Relaxed structures: NbGe2

In NbGe2, one Ge atom in 18 was replaced by Mn, Ag or Cd. All runs used one cell of 27 atoms, in which the atoms and the lattice relaxed.

Mn substituting for Ge in NbGe2 (P3212), 1 in 18, spin-polarized, relaxed in r2SCAN:
27
Lattice="2.4886 4.3063 6.8133 4.9612 0 -6.8074 -2.4886 4.3063 -6.8133" pbc="T T T"
Nb 3.682 2.159 -9.171
Ge 1.262 3.618 -9.105
Ge 3.674 4.998 -9.064
Ge 2.568 2.827 -6.821
Nb 0.037 4.276 -6.832
Ge 2.469 5.712 -6.805
Ge 3.779 0.726 -4.584
Ge -1.272 3.643 -4.581
Ge 3.73 3.566 -4.553
Nb 1.236 2.159 -4.542
Ge 1.273 4.997 -4.535
Nb 3.733 6.447 -4.535
Nb 3.725 2.159 -2.265
Ge 1.231 3.566 -2.254
Ge 3.688 4.997 -2.272
Nb 1.228 6.447 -2.272
Ge 1.182 0.726 -2.223
Ge 6.233 3.643 -2.227
Mn 0 1.44 0
Ge 2.393 2.827 0.014
Nb 4.924 4.276 0.025
Nb 0 4.386 0
Ge 2.492 5.712 -0.003
Ge 0 7.266 0
Ge 3.699 3.618 2.298
Ge 1.288 4.998 2.256
Nb 1.279 2.159 2.364

Mn substituting for Ge in NbGe2 (P3212), 1 in 18, spin-polarized, relaxed in PBEsol:
27
Lattice="2.4659 4.2671 6.7895 4.9154 0 -6.7834 -2.4659 4.2671 -6.7895" pbc="T T T"
Nb 3.661 2.128 -9.114
Ge 1.242 3.582 -9.068
Ge 3.649 4.954 -9.031
Ge 2.553 2.791 -6.787
Nb 0.016 4.247 -6.8
Ge 2.45 5.664 -6.781
Ge 3.751 0.728 -4.584
Ge -1.257 3.589 -4.552
Nb 1.22 2.136 -4.524
Ge 3.692 3.538 -4.529
Ge 1.251 4.96 -4.522
Nb 3.696 6.392 -4.523
Nb 3.695 2.136 -2.26
Ge 1.223 3.538 -2.254
Ge 3.664 4.96 -2.261
Nb 1.219 6.392 -2.261
Ge 1.164 0.728 -2.199
Ge 6.172 3.589 -2.232
Mn 0 1.452 0
Ge 2.363 2.791 0.004
Nb 4.899 4.247 0.017
Nb 0 4.315 0
Ge 2.466 5.664 -0.002
Ge 0 7.226 0
Ge 1.266 4.954 2.247
Nb 1.254 2.128 2.331
Ge 3.673 3.582 2.285

Ag substituting for Ge in NbGe2 (P3212), 1 in 18, relaxed in r2SCAN:
27
Lattice="2.4988 4.3195 6.8212 4.9725 0 -6.8119 -2.4988 4.3195 -6.8212" pbc="T T T"
Nb 3.657 2.174 -9.206
Ge 1.255 3.628 -9.109
Ge 3.68 5.016 -9.067
Ge 2.56 2.846 -6.834
Nb 0.052 4.287 -6.832
Ge 2.476 5.734 -6.812
Ge 3.767 0.712 -4.569
Ge 3.747 3.579 -4.559
Ge -1.275 3.661 -4.588
Nb 1.242 2.166 -4.544
Ge 1.287 4.999 -4.536
Nb 3.751 6.459 -4.535
Nb 3.731 2.166 -2.268
Ge 1.226 3.579 -2.253
Ge 3.686 4.999 -2.276
Nb 1.221 6.459 -2.277
Ge 1.206 0.712 -2.242
Ge 6.247 3.661 -2.224
Ag 0 1.457 0
Ge 2.413 2.846 0.022
Nb 4.92 4.287 0.02
Nb 0 4.419 0
Ge 2.497 5.734 0.001
Ge 0 7.273 0
Ge 3.717 3.628 2.297
Ge 1.293 5.016 2.255
Nb 1.316 2.174 2.395

Ag substituting for Ge in NbGe2 (P3212), 1 in 18, relaxed in PBEsol:
27
Lattice="2.481 4.2862 6.7996 4.9317 0 -6.7883 -2.481 4.2862 -6.7996" pbc="T T T"
Nb 3.632 2.152 -9.165
Ge 1.236 3.596 -9.079
Ge 3.656 4.98 -9.037
Ge 2.537 2.822 -6.81
Nb 0.045 4.255 -6.806
Ge 2.455 5.694 -6.79
Ge 3.736 0.711 -4.557
Ge -1.258 3.622 -4.567
Nb 1.231 2.148 -4.529
Ge 3.717 3.552 -4.542
Ge 1.27 4.966 -4.52
Nb 3.718 6.412 -4.522
Nb 3.701 2.148 -2.26
Ge 3.662 4.966 -2.268
Nb 1.214 6.412 -2.266
Ge 1.196 0.711 -2.232
Ge 1.214 3.552 -2.247
Ge 6.19 3.622 -2.221
Ag 0 1.447 0
Ge 2.395 2.822 0.022
Nb 4.886 4.255 0.018
Nb 0 4.379 0
Ge 2.477 5.694 0.002
Ge 0 7.223 0
Ge 1.276 4.98 2.249
Ge 3.695 3.596 2.29
Nb 1.3 2.152 2.377

Cd substituting for Ge in NbGe2 (P3212), 1 in 18, relaxed in r2SCAN:
27
Lattice="2.5074 4.3291 6.8273 4.9804 0 -6.8146 -2.5074 4.3291 -6.8273" pbc="T T T"
Nb 3.666 2.182 -9.212
Ge 1.26 3.628 -9.116
Ge 3.688 5.027 -9.078
Ge 2.525 2.883 -6.845
Nb 0.053 4.296 -6.845
Ge 2.478 5.749 -6.817
Nb 1.244 2.173 -4.551
Ge 3.745 3.592 -4.559
Ge -1.276 3.667 -4.593
Ge 3.753 0.699 -4.538
Ge 1.283 5.01 -4.538
Nb 3.752 6.475 -4.536
Ge 1.227 0.699 -2.277
Nb 3.736 2.173 -2.264
Ge 1.235 3.592 -2.255
Ge 3.697 5.01 -2.276
Nb 1.228 6.475 -2.279
Ge 6.256 3.667 -2.222
Cd 0 1.456 0
Ge 2.455 2.883 0.03
Nb 4.927 4.296 0.03
Nb 0 4.434 0
Ge 2.502 5.749 0.003
Ge 0 7.245 0
Ge 3.72 3.628 2.301
Ge 1.293 5.027 2.263
Nb 1.315 2.182 2.397

Cd substituting for Ge in NbGe2 (P3212), 1 in 18, relaxed in PBEsol:
27
Lattice="2.4877 4.2954 6.8046 4.9408 0 -6.7917 -2.4877 4.2954 -6.8046" pbc="T T T"
Nb 3.64 2.161 -9.173
Ge 1.243 3.595 -9.086
Ge 3.665 4.99 -9.047
Ge 2.503 2.859 -6.821
Nb 0.049 4.264 -6.819
Ge 2.458 5.708 -6.795
Ge -1.259 3.631 -4.574
Ge 3.722 0.699 -4.525
Nb 1.234 2.156 -4.535
Ge 3.717 3.563 -4.543
Ge 1.267 4.976 -4.523
Nb 3.72 6.427 -4.524
Ge 1.219 0.699 -2.267
Nb 3.707 2.156 -2.257
Ge 3.673 4.976 -2.268
Nb 1.221 6.427 -2.268
Ge 1.224 3.563 -2.249
Ge 6.2 3.631 -2.218
Cd 0 1.446 0
Ge 2.437 2.859 0.03
Nb 4.892 4.264 0.028
Nb 0 4.393 0
Ge 2.483 5.708 0.003
Ge 0 7.191 0
Ge 3.698 3.595 2.294
Ge 1.276 4.99 2.255
Nb 1.3 2.161 2.381
